Relaxed structures: HfSnO4

One point defect at a time was put into HfSnO4: O vacancy (next to 3 Sn); O vacancy (next to 1 Hf and 3 Sn); Hf vacancy. The perfect cell has 24 atoms. Its lattice was held, and the atoms relaxed.

HfSnO4 (P21/m), relaxed in LDA (VASP):
{"group": "P2_1/m", "cell": {"a": 5.842, "b": 3.422, "c": 7.127, "beta": 110.45}, "sites": [["Hf", "2e", 0.222, 0.25, 0.959], ["O", "2e", 0.0859, 0.25, 0.6508], ["O", "2e", 0.1555, 0.75, 0.0802], ["O", "2e", 0.3376, 0.25, 0.4105], ["O", "2e", 0.4102, 0.75, 0.8507], ["Sn", "2e", 0.2743, 0.75, 0.5425]]}

A neutral O vacancy (next to 3 Sn) in HfSnO4 (P21/m), 24-atom cell, relaxed in LDA (VASP):
23
Lattice="-5.8384 3.4223 0.1976 -5.8384 -3.4223 0.1976 3.5752 0 6.5607" pbc="T T T"
Hf -1.414 -0.828 0.319
Hf -7.252 -0.884 0.517
O -5.121 -0.881 0.747
O -5.121 2.592 0.747
O -2.736 0.856 1.116
O -8.633 0.856 1.308
O -1.261 -0.861 2.354
O -7.099 -0.851 2.552
O -4.788 0.856 3.06
Sn -2.724 0.856 3.157
Sn -8.202 0.856 3.293
Sn 0.435 -0.681 3.589
Sn -5.403 -1.03 3.787
O -3.305 -0.996 3.911
O -3.305 2.707 3.911
O -1.198 0.856 4.461
O -6.724 0.856 4.607
O 0.457 -0.794 5.679
O -5.381 -0.918 5.876
O -2.986 -2.567 6.226
O -3.041 0.856 6.29
Hf -0.913 0.856 6.462
Hf -6.705 0.856 6.597

A neutral O vacancy (next to 1 Hf and 3 Sn) in HfSnO4 (P21/m), 24-atom cell, relaxed in LDA (VASP):
23
Lattice="-5.8384 3.4223 0.1976 -5.8384 -3.4223 0.1976 3.5752 0 6.5607" pbc="T T T"
Hf -1.433 -0.841 0.279
Hf -4.395 0.856 0.352
Hf -7.272 -0.87 0.477
O -5.172 -0.929 0.775
O -5.172 2.64 0.775
O -8.668 0.856 1.174
O -2.569 0.856 1.201
O -1.263 -1.101 2.306
O -7.102 -0.61 2.504
O -4.673 0.856 2.697
O -4.958 -2.567 2.927
Sn -8.47 0.856 3.265
Sn -2.34 0.856 3.457
Sn -5.425 -0.782 3.728
Sn -5.425 2.493 3.728
O -3.356 -0.923 4.046
O -3.356 2.634 4.046
O -6.67 0.856 4.541
O 0.321 -0.666 5.633
O -5.517 -1.045 5.831
O -3.011 -2.567 6.171
O -2.964 0.856 6.243
Hf -6.772 0.856 6.571

A neutral Hf vacancy in HfSnO4 (P21/m), 24-atom cell, spin-polarized, relaxed in LDA (VASP):
23
Lattice="-5.8384 3.4223 0.1976 -5.8384 -3.4223 0.1976 3.5752 0 6.5607" pbc="T T T"
Hf -1.439 -0.862 0.334
Hf -7.277 -0.849 0.531
O -5.223 -0.76 0.811
O -5.223 2.471 0.811
O -2.738 0.856 1.072
O -8.324 0.856 1.376
O -1.314 -0.724 2.392
O -7.153 -0.987 2.589
O -4.793 0.856 2.791
O -4.773 -2.567 2.959
Sn -2.622 0.856 3.123
Sn -8.501 0.856 3.4
Sn 0.325 -0.87 3.631
Sn -5.514 -0.841 3.829
O -3.339 -0.817 4.071
O -3.339 2.528 4.071
O -6.723 0.856 4.42
O -1.006 0.856 4.369
O 0.532 -0.653 5.637
O -5.307 -1.058 5.834
O -2.947 -2.567 6.245
O -2.982 0.856 6.153
Hf -0.827 0.856 6.388
